Relaxed structures: InGa3AlAs5

One point defect at a time was put into InGa3AlAs5: Al-on-Ga antisite (site 2 of 3); Ga vacancy (site 3 of 3); Ga interstitial. The perfect cell has 30 atoms. Its lattice was held, and the atoms relaxed.

A neutral Al-on-Ga antisite (site 2 of 3) in InGa3AlAs5 (Cm), 30-atom cell, relaxed in PBE (VASP):
30
Lattice="-6.1832 3.5699 0.0005 0.0016 7.1424 0.0002 2.062 -1.1905 -16.8729" pbc="T T T"
Al -4.122 2.38 -16.751
Al 0 2.381 -16.751
Al -2.06 5.952 -16.75
As -2.061 1.19 -15.963
As -4.122 4.761 -15.962
As 0.001 4.762 -15.963
Ga -2.06 1.189 -13.468
Ga -4.123 4.76 -13.467
Ga 0.001 4.764 -13.468
As -2.06 3.571 -12.654
As -4.121 7.141 -12.654
As 0 0 -12.645
Al 0 0 -10.164
Ga -2.061 3.571 -10.166
Ga -4.121 7.142 -10.165
As -4.128 2.383 -9.359
As 0 2.375 -9.36
As -2.055 5.955 -9.36
Ga -4.12 2.379 -6.868
Ga 0.001 2.381 -6.869
Ga -2.06 5.951 -6.868
As -2.06 1.189 -6.056
As -4.12 4.76 -6.056
As 0.002 4.76 -6.057
In -2.06 1.189 -3.389
In -4.12 4.76 -3.39
In 0.003 4.761 -3.39
As 0.002 -0.001 -2.345
As -2.059 3.57 -2.344
As -4.12 7.14 -2.344

A neutral Ga vacancy (site 3 of 3) in InGa3AlAs5 (Cm), 30-atom cell, spin-polarized, relaxed in PBE (VASP):
29
Lattice="-6.1832 3.5699 0.0005 0.0016 7.1424 0.0002 2.062 -1.1905 -16.8729" pbc="T T T"
Al -0.04 2.358 -16.651
Al -2.061 5.998 -16.65
Al -4.086 2.359 -16.649
As -4.122 4.762 -15.935
As -0.001 4.761 -15.935
As -2.062 1.191 -15.774
Ga -4.116 4.767 -13.402
Ga -0.002 4.754 -13.403
As -0.108 0.062 -12.743
As -2.063 3.419 -12.748
As -3.991 7.22 -12.748
Ga -0.007 0.004 -10.261
Ga -2.061 3.563 -10.266
Ga -4.114 7.146 -10.265
As -4.119 2.378 -9.399
As -0.001 2.381 -9.406
As -2.061 5.953 -9.406
Ga -4.128 2.383 -6.898
Ga 0.006 2.385 -6.905
Ga -2.061 5.944 -6.905
As -2.058 1.188 -6.077
As -4.121 4.764 -6.06
As -0.001 4.759 -6.06
In -2.057 1.187 -3.392
In -4.123 4.765 -3.375
In -0.003 4.76 -3.375
As 0.008 -0.005 -2.296
As -2.071 3.559 -2.299
As -4.116 7.156 -2.299

A neutral Ga interstitial in InGa3AlAs5 (Cm), 30-atom cell, spin-polarized, relaxed in PBE (VASP):
31
Lattice="-6.1832 3.5699 0.0005 0.0016 7.1424 0.0002 2.062 -1.1905 -16.8729" pbc="T T T"
Al 0.009 2.376 -16.661
Al -2.052 5.947 -16.66
Al -4.112 2.374 -16.638
As -2.055 1.186 -15.914
As -4.113 4.759 -15.916
As 0.007 4.755 -15.916
Ga -2.064 1.192 -13.419
Ga -4.118 4.764 -13.421
Ga 0 4.757 -13.421
As -0.003 0.002 -12.693
As -2.063 3.571 -12.666
As -4.123 7.144 -12.666
Ga -0.008 0.005 -10.231
Ga -2.063 3.574 -10.191
Ga -4.126 7.142 -10.191
As -4.142 2.391 -9.449
As -0.007 2.371 -9.436
As -2.055 5.963 -9.436
Ga -0.011 2.342 -6.974
Ga -4.165 2.404 -6.998
Ga -2.033 5.981 -6.974
As -2.166 1.25 -6.091
As 0.004 4.681 -6.096
As -4.05 4.798 -6.096
Ga -0.014 0.008 -5.071
In -2.109 1.218 -3.337
In 0.019 4.687 -3.339
In -4.048 4.782 -3.338
As 0.012 -0.007 -2.26
As -2.043 3.563 -2.259
As -4.106 7.131 -2.259
